Relaxed structures: Fe2Ni

In Fe2Ni, one Ni atom in 9 was replaced by Al or Zn. All runs used one cell of 27 atoms, in which the atoms and the lattice relaxed.

Al substituting for Ni in Fe2Ni (Immm), 1 in 9, spin-polarized, relaxed in PBEsol:
{"group": "Immm", "cell": {"a": 7.465, "b": 7.74, "c": 10.365}, "sites": [["Al", "2c", 0, 0, 0.5], ["Fe", "4h", 0, 0.335, 0.5], ["Fe", "8l", 0, 0.3357, 0.1656], ["Fe", "8n", 0.1682, 0.1664, 0], ["Fe", "16o", 0.167, 0.1671, 0.3299], ["Ni", "4f", 0.1638, 0.5, 0], ["Ni", "4i", 0, 0, 0.1655], ["Ni", "8m", 0.1658, 0.5, 0.3337]]}

Zn substituting for Ni in Fe2Ni (Immm), 1 in 9, spin-polarized, relaxed in PBEsol:
{"group": "Immm", "cell": {"a": 7.526, "b": 7.803, "c": 10.223}, "sites": [["Fe", "4h", 0, 0.3343, 0.5], ["Fe", "8l", 0, 0.335, 0.1673], ["Fe", "8n", 0.1664, 0.166, 0], ["Fe", "16o", 0.1674, 0.1664, 0.3313], ["Ni", "4f", 0.1622, 0.5, 0], ["Ni", "4i", 0, 0, 0.1667], ["Ni", "8m", 0.1663, 0.5, 0.3344], ["Zn", "2c", 0, 0, 0.5]]}
